Relaxed structures: ZnCN2

In ZnCN2, one Zn atom in 12 was replaced by Ga, Cd or Hg. All runs used one cell of 48 atoms, in which the atoms and the lattice relaxed.

ZnCN2 (I-42d), relaxed in r2SCAN+D4:
{"group": "I-42d", "cell": {"a": 8.703, "c": 5.432}, "sites": [["C", "8d", 0.0667, 0.25, 0.625], ["N", "16e", 0.0709, 0.1918, 0.8297], ["Zn", "8d", 0.0467, 0.75, 0.125]]}

Ga substituting for Zn in ZnCN2 (I-42d), 1 in 12, spin-polarized, relaxed in HSE06:
{"group": "C2", "cell": {"a": 18.464, "b": 8.852, "c": 8.975, "beta": 118.77}, "sites": [["C", "2a", 0, 0.2009, 0], ["C", "2b", 0, 0.0424, 0.5], ["C", "4c", 0.0808, 0.8748, 0.9012], ["C", "4c", 0.0834, 0.3824, 0.7558], ["C", "4c", 0.1669, 0.5538, 0.1643], ["C", "4c", 0.178, 0.6904, 0.6649], ["C", "4c", 0.2482, 0.3764, 0.5737], ["Ga", "2b", 0, 0.6, 0.5], ["N", "4c", 0.0131, 0.8143, 0.8365], ["N", "4c", 0.0155, 0.4441, 0.6825], ["N", "4c", 0.0658, 0.2028, 0.1313], ["N", "4c", 0.0691, 0.0395, 0.5138], ["N", "4c", 0.0988, 0.5495, 0.1547], ["N", "4c", 0.1159, 0.6806, 0.5269], ["N", "4c", 0.1486, 0.9347, 0.9727], ["N", "4c", 0.1506, 0.3214, 0.8222], ["N", "4c", 0.1807, 0.3151, 0.5075], ["N", "4c", 0.1841, 0.9367, 0.355], ["N", "4c", 0.2349, 0.5519, 0.1732], ["N", "4c", 0.2394, 0.7002, 0.8045], ["Zn", "2a", 0, 0.6706, 0], ["Zn", "4c", 0.0832, 0.381, 0.2914], ["Zn", "4c", 0.0874, 0.8691, 0.3802], ["Zn", "4c", 0.1626, 0.0802, 0.1615], ["Zn", "4c", 0.1656, 0.1682, 0.6653], ["Zn", "4c", 0.249, 0.876, 0.9565]]}

Ga substituting for Zn in ZnCN2 (I-42d), 1 in 12, spin-polarized, relaxed in PBEsol:
{"group": "C2", "cell": {"a": 18.441, "b": 8.692, "c": 8.814, "beta": 118.16}, "sites": [["C", "2a", 0, 0.199, 0], ["C", "2b", 0, 0.0446, 0.5], ["C", "4c", 0.0807, 0.8752, 0.8992], ["C", "4c", 0.0836, 0.3817, 0.7592], ["C", "4c", 0.167, 0.5558, 0.1644], ["C", "4c", 0.1772, 0.6879, 0.6641], ["C", "4c", 0.2481, 0.3767, 0.5713], ["Ga", "2b", 0, 0.601, 0.5], ["N", "4c", 0.0124, 0.8143, 0.834], ["N", "4c", 0.0152, 0.4437, 0.6848], ["N", "4c", 0.0666, 0.2018, 0.1318], ["N", "4c", 0.0698, 0.0408, 0.5151], ["N", "4c", 0.0981, 0.5509, 0.1537], ["N", "4c", 0.1137, 0.6792, 0.5255], ["N", "4c", 0.1492, 0.9348, 0.9726], ["N", "4c", 0.1517, 0.3212, 0.8248], ["N", "4c", 0.1799, 0.3153, 0.5052], ["N", "4c", 0.1835, 0.9367, 0.3558], ["N", "4c", 0.2358, 0.5526, 0.1743], ["N", "4c", 0.2393, 0.6983, 0.8049], ["Zn", "2a", 0, 0.6697, 0], ["Zn", "4c", 0.0831, 0.3812, 0.2921], ["Zn", "4c", 0.0872, 0.8697, 0.3791], ["Zn", "4c", 0.1629, 0.0814, 0.1619], ["Zn", "4c", 0.1657, 0.1676, 0.6657], ["Zn", "4c", 0.2488, 0.876, 0.9577]]}

Ga substituting for Zn in ZnCN2 (I-42d), 1 in 12, spin-polarized, relaxed in r2SCAN:
{"group": "C2", "cell": {"a": 18.47, "b": 8.676, "c": 8.81, "beta": 118.0}, "sites": [["C", "2a", 0, 0.1982, 0], ["C", "2b", 0, 0.0442, 0.5], ["C", "4c", 0.0803, 0.8757, 0.8978], ["C", "4c", 0.0838, 0.3847, 0.7586], ["C", "4c", 0.1669, 0.5574, 0.1635], ["C", "4c", 0.1781, 0.6846, 0.6647], ["C", "4c", 0.248, 0.3758, 0.5694], ["Ga", "2b", 0, 0.6038, 0.5], ["N", "4c", 0.0125, 0.8154, 0.8329], ["N", "4c", 0.016, 0.447, 0.6846], ["N", "4c", 0.0654, 0.2006, 0.1324], ["N", "4c", 0.0696, 0.0402, 0.5167], ["N", "4c", 0.0985, 0.5522, 0.1529], ["N", "4c", 0.116, 0.6728, 0.526], ["N", "4c", 0.1483, 0.9349, 0.9709], ["N", "4c", 0.1509, 0.3231, 0.8248], ["N", "4c", 0.1805, 0.3142, 0.5036], ["N", "4c", 0.1842, 0.9359, 0.3588], ["N", "4c", 0.2351, 0.555, 0.1729], ["N", "4c", 0.2394, 0.6975, 0.8046], ["Zn", "2a", 0, 0.671, 0], ["Zn", "4c", 0.0829, 0.3827, 0.2924], ["Zn", "4c", 0.0876, 0.8671, 0.3816], ["Zn", "4c", 0.1622, 0.0806, 0.1627], ["Zn", "4c", 0.1656, 0.168, 0.6657], ["Zn", "4c", 0.2487, 0.8761, 0.9572]]}

Ga substituting for Zn in ZnCN2 (I-42d), 1 in 12, spin-polarized, relaxed in r2SCAN+D4:
{"group": "C2", "cell": {"a": 18.466, "b": 8.589, "c": 8.725, "beta": 117.63}, "sites": [["C", "2a", 0, 0.1967, 0], ["C", "2b", 0, 0.0454, 0.5], ["C", "4c", 0.0803, 0.876, 0.8961], ["C", "4c", 0.0839, 0.3858, 0.76], ["C", "4c", 0.1669, 0.5592, 0.163], ["C", "4c", 0.1779, 0.6819, 0.6646], ["C", "4c", 0.248, 0.3753, 0.5672], ["Ga", "2b", 0, 0.6055, 0.5], ["N", "4c", 0.0125, 0.8159, 0.8311], ["N", "4c", 0.0162, 0.448, 0.6856], ["N", "4c", 0.0651, 0.1992, 0.1326], ["N", "4c", 0.0698, 0.0409, 0.5182], ["N", "4c", 0.0985, 0.5535, 0.1519], ["N", "4c", 0.1158, 0.6693, 0.5261], ["N", "4c", 0.1482, 0.9347, 0.9699], ["N", "4c", 0.1508, 0.3241, 0.826], ["N", "4c", 0.1806, 0.3137, 0.5016], ["N", "4c", 0.1843, 0.9354, 0.3608], ["N", "4c", 0.2351, 0.5567, 0.1729], ["N", "4c", 0.2393, 0.6962, 0.8041], ["Zn", "2a", 0, 0.6712, 0], ["Zn", "4c", 0.0828, 0.3833, 0.2929], ["Zn", "4c", 0.0876, 0.8663, 0.3824], ["Zn", "4c", 0.1622, 0.0808, 0.1635], ["Zn", "4c", 0.1656, 0.1681, 0.6659], ["Zn", "4c", 0.2486, 0.8762, 0.9575]]}

Cd substituting for Zn in ZnCN2 (I-42d), 1 in 12, relaxed in HSE06:
{"group": "C2", "cell": {"a": 18.454, "b": 9.04, "c": 9.011, "beta": 118.97}, "sites": [["C", "2a", 0, 0.8058, 0], ["C", "2b", 0, 0.9456, 0.5], ["C", "4c", 0.0823, 0.127, 0.2606], ["C", "4c", 0.0835, 0.6329, 0.4002], ["C", "4c", 0.1671, 0.4487, 0.1687], ["C", "4c", 0.1726, 0.2949, 0.6784], ["C", "4c", 0.2494, 0.6227, 0.9245], ["Cd", "2b", 0, 0.416, 0.5], ["N", "4c", 0.0142, 0.1856, 0.1881], ["N", "4c", 0.0149, 0.5777, 0.3274], ["N", "4c", 0.0671, 0.9479, 0.629], ["N", "4c", 0.0689, 0.8027, 0.0134], ["N", "4c", 0.099, 0.4529, 0.0425], ["N", "4c", 0.1071, 0.2883, 0.6797], ["N", "4c", 0.1502, 0.0679, 0.3273], ["N", "4c", 0.1527, 0.6868, 0.4801], ["N", "4c", 0.1823, 0.6848, 0.8577], ["N", "4c", 0.1836, 0.0609, 0.0142], ["N", "4c", 0.2353, 0.4511, 0.2949], ["N", "4c", 0.2379, 0.2973, 0.6752], ["Zn", "2a", 0, 0.3311, 0], ["Zn", "4c", 0.0851, 0.1162, 0.7953], ["Zn", "4c", 0.0853, 0.6296, 0.8881], ["Zn", "4c", 0.1663, 0.9224, 0.1727], ["Zn", "4c", 0.1668, 0.8287, 0.6682], ["Zn", "4c", 0.2499, 0.6237, 0.4552]]}

Cd substituting for Zn in ZnCN2 (I-42d), 1 in 12, relaxed in PBEsol:
{"group": "C2", "cell": {"a": 18.449, "b": 8.873, "c": 8.849, "beta": 118.39}, "sites": [["C", "2a", 0, 0.808, 0], ["C", "2b", 0, 0.9438, 0.5], ["C", "4c", 0.0822, 0.1271, 0.2628], ["C", "4c", 0.0835, 0.6329, 0.3981], ["C", "4c", 0.1672, 0.4465, 0.1689], ["C", "4c", 0.1728, 0.2973, 0.6788], ["C", "4c", 0.2493, 0.6226, 0.9266], ["Cd", "2b", 0, 0.4144, 0.5], ["N", "4c", 0.0134, 0.1853, 0.1885], ["N", "4c", 0.0141, 0.5786, 0.325], ["N", "4c", 0.0678, 0.9468, 0.6294], ["N", "4c", 0.0697, 0.8039, 0.0152], ["N", "4c", 0.0983, 0.4516, 0.0426], ["N", "4c", 0.1069, 0.2902, 0.6805], ["N", "4c", 0.1508, 0.0685, 0.3295], ["N", "4c", 0.1534, 0.6857, 0.4802], ["N", "4c", 0.1815, 0.6847, 0.8587], ["N", "4c", 0.1829, 0.061, 0.0126], ["N", "4c", 0.2361, 0.4498, 0.2952], ["N", "4c", 0.2387, 0.2988, 0.6756], ["Zn", "2a", 0, 0.3318, 0], ["Zn", "4c", 0.0851, 0.116, 0.7964], ["Zn", "4c", 0.0854, 0.6294, 0.8878], ["Zn", "4c", 0.1662, 0.9219, 0.173], ["Zn", "4c", 0.1667, 0.8292, 0.6685], ["Zn", "4c", 0.2499, 0.6233, 0.4561]]}

Cd substituting for Zn in ZnCN2 (I-42d), 1 in 12, relaxed in r2SCAN:
{"group": "C2", "cell": {"a": 18.5, "b": 8.87, "c": 8.849, "beta": 118.32}, "sites": [["C", "2a", 0, 0.8096, 0], ["C", "2b", 0, 0.9427, 0.5], ["C", "4c", 0.082, 0.1276, 0.2645], ["C", "4c", 0.0835, 0.6325, 0.3968], ["C", "4c", 0.1673, 0.4451, 0.1691], ["C", "4c", 0.1734, 0.2987, 0.6794], ["C", "4c", 0.2492, 0.6225, 0.9277], ["Cd", "2b", 0, 0.4139, 0.5], ["N", "4c", 0.0138, 0.1858, 0.1911], ["N", "4c", 0.0147, 0.5786, 0.3234], ["N", "4c", 0.0673, 0.9455, 0.6286], ["N", "4c", 0.0691, 0.8057, 0.0148], ["N", "4c", 0.099, 0.4501, 0.0438], ["N", "4c", 0.1083, 0.2917, 0.6827], ["N", "4c", 0.15, 0.069, 0.3307], ["N", "4c", 0.1529, 0.6848, 0.4787], ["N", "4c", 0.1821, 0.6845, 0.8609], ["N", "4c", 0.1836, 0.061, 0.0123], ["N", "4c", 0.2357, 0.4482, 0.2944], ["N", "4c", 0.2384, 0.3006, 0.6746], ["Zn", "2a", 0, 0.3312, 0], ["Zn", "4c", 0.0854, 0.6293, 0.8891], ["Zn", "4c", 0.0854, 0.1158, 0.7961], ["Zn", "4c", 0.1661, 0.923, 0.1735], ["Zn", "4c", 0.1666, 0.8282, 0.6684], ["Zn", "4c", 0.2498, 0.6231, 0.4554]]}

Cd substituting for Zn in ZnCN2 (I-42d), 1 in 12, relaxed in r2SCAN+D4:
{"group": "C2", "cell": {"a": 18.52, "b": 8.782, "c": 8.767, "beta": 118.01}, "sites": [["C", "2a", 0, 0.8114, 0], ["C", "2b", 0, 0.9413, 0.5], ["C", "4c", 0.0819, 0.1279, 0.2665], ["C", "4c", 0.0835, 0.6319, 0.3952], ["C", "4c", 0.1673, 0.4432, 0.1692], ["C", "4c", 0.1736, 0.3009, 0.6795], ["C", "4c", 0.2491, 0.6224, 0.9294], ["Cd", "2b", 0, 0.4129, 0.5], ["N", "4c", 0.0138, 0.1858, 0.193], ["N", "4c", 0.0148, 0.5787, 0.3219], ["N", "4c", 0.0673, 0.9444, 0.6279], ["N", "4c", 0.069, 0.8072, 0.0152], ["N", "4c", 0.0991, 0.4485, 0.0446], ["N", "4c", 0.1087, 0.294, 0.6833], ["N", "4c", 0.1497, 0.0697, 0.3323], ["N", "4c", 0.1528, 0.6837, 0.4775], ["N", "4c", 0.1821, 0.6841, 0.8626], ["N", "4c", 0.1838, 0.0613, 0.0112], ["N", "4c", 0.2357, 0.4467, 0.2938], ["N", "4c", 0.2384, 0.3024, 0.6743], ["Zn", "2a", 0, 0.3311, 0], ["Zn", "4c", 0.0854, 0.6291, 0.8892], ["Zn", "4c", 0.0856, 0.1159, 0.7963], ["Zn", "4c", 0.1659, 0.9232, 0.1737], ["Zn", "4c", 0.1665, 0.828, 0.6684], ["Zn", "4c", 0.2498, 0.6228, 0.4555]]}

Hg substituting for Zn in ZnCN2 (I-42d), 1 in 12, relaxed in HSE06:
{"group": "C2", "cell": {"a": 18.433, "b": 9.042, "c": 9.037, "beta": 118.88}, "sites": [["C", "2a", 0, 0.8053, 0], ["C", "2b", 0, 0.9473, 0.5], ["C", "4c", 0.0823, 0.1267, 0.2603], ["C", "4c", 0.0833, 0.6341, 0.4002], ["C", "4c", 0.1671, 0.4491, 0.1689], ["C", "4c", 0.1737, 0.2955, 0.6817], ["C", "4c", 0.2494, 0.6227, 0.9237], ["Hg", "2b", 0, 0.4079, 0.5], ["N", "4c", 0.014, 0.1846, 0.1866], ["N", "4c", 0.0145, 0.5804, 0.3257], ["N", "4c", 0.0671, 0.9494, 0.6286], ["N", "4c", 0.0693, 0.8021, 0.015], ["N", "4c", 0.0992, 0.453, 0.0429], ["N", "4c", 0.1095, 0.2893, 0.689], ["N", "4c", 0.1503, 0.068, 0.3279], ["N", "4c", 0.1528, 0.6867, 0.4814], ["N", "4c", 0.1826, 0.6858, 0.8582], ["N", "4c", 0.1838, 0.0599, 0.0159], ["N", "4c", 0.2352, 0.4517, 0.2948], ["N", "4c", 0.238, 0.2972, 0.6747], ["Zn", "2a", 0, 0.3311, 0], ["Zn", "4c", 0.0854, 0.1145, 0.798], ["Zn", "4c", 0.0857, 0.6294, 0.8887], ["Zn", "4c", 0.166, 0.9224, 0.1736], ["Zn", "4c", 0.1667, 0.8287, 0.6681], ["Zn", "4c", 0.2497, 0.6232, 0.4556]]}

Hg substituting for Zn in ZnCN2 (I-42d), 1 in 12, relaxed in r2SCAN:
{"group": "C2", "cell": {"a": 18.474, "b": 8.846, "c": 8.883, "beta": 118.13}, "sites": [["C", "2a", 0, 0.1963, 0], ["C", "2b", 0, 0.0588, 0.5], ["C", "4c", 0.082, 0.3775, 0.7643], ["C", "4c", 0.083, 0.8827, 0.8968], ["C", "4c", 0.1674, 0.6953, 0.6696], ["C", "4c", 0.1749, 0.551, 0.1846], ["C", "4c", 0.2491, 0.8727, 0.4264], ["Hg", "2a", 0, 0.6474, 0], ["N", "4c", 0.0136, 0.4348, 0.6896], ["N", "4c", 0.0142, 0.8298, 0.8216], ["N", "4c", 0.0672, 0.1988, 0.1279], ["N", "4c", 0.0694, 0.055, 0.5157], ["N", "4c", 0.0994, 0.6997, 0.5445], ["N", "4c", 0.1119, 0.546, 0.1976], ["N", "4c", 0.1501, 0.3193, 0.8319], ["N", "4c", 0.1526, 0.9344, 0.98], ["N", "4c", 0.1823, 0.9361, 0.3613], ["N", "4c", 0.1841, 0.3096, 0.5145], ["N", "4c", 0.2356, 0.6984, 0.7948], ["N", "4c", 0.2384, 0.5509, 0.174], ["Zn", "2b", 0, 0.5814, 0.5], ["Zn", "4c", 0.0856, 0.8783, 0.3887], ["Zn", "4c", 0.0862, 0.3642, 0.3003], ["Zn", "4c", 0.1654, 0.173, 0.6745], ["Zn", "4c", 0.1662, 0.0783, 0.1676], ["Zn", "4c", 0.2494, 0.8724, 0.9559]]}

Hg substituting for Zn in ZnCN2 (I-42d), 1 in 12, relaxed in r2SCAN+D4:
{"group": "C2", "cell": {"a": 18.488, "b": 8.75, "c": 8.811, "beta": 117.87}, "sites": [["C", "2a", 0, 0.1963, 0], ["C", "2b", 0, 0.0603, 0.5], ["C", "4c", 0.0817, 0.3773, 0.7659], ["C", "4c", 0.0831, 0.8816, 0.8954], ["C", "4c", 0.1675, 0.6934, 0.67], ["C", "4c", 0.1751, 0.5541, 0.1848], ["C", "4c", 0.2488, 0.8729, 0.4278], ["Hg", "2a", 0, 0.6421, 0], ["N", "4c", 0.0134, 0.4344, 0.6907], ["N", "4c", 0.0144, 0.8289, 0.8205], ["N", "4c", 0.0674, 0.1992, 0.1268], ["N", "4c", 0.0692, 0.056, 0.5158], ["N", "4c", 0.0995, 0.6982, 0.5455], ["N", "4c", 0.1126, 0.5502, 0.1998], ["N", "4c", 0.1498, 0.3196, 0.8332], ["N", "4c", 0.1527, 0.9328, 0.9795], ["N", "4c", 0.1822, 0.9363, 0.3629], ["N", "4c", 0.1845, 0.31, 0.514], ["N", "4c", 0.2356, 0.6971, 0.7944], ["N", "4c", 0.2383, 0.5526, 0.1731], ["Zn", "2b", 0, 0.5814, 0.5], ["Zn", "4c", 0.0854, 0.8774, 0.3882], ["Zn", "4c", 0.0866, 0.3648, 0.3012], ["Zn", "4c", 0.1652, 0.1729, 0.6746], ["Zn", "4c", 0.1659, 0.0782, 0.1672], ["Zn", "4c", 0.2494, 0.8719, 0.9564]]}
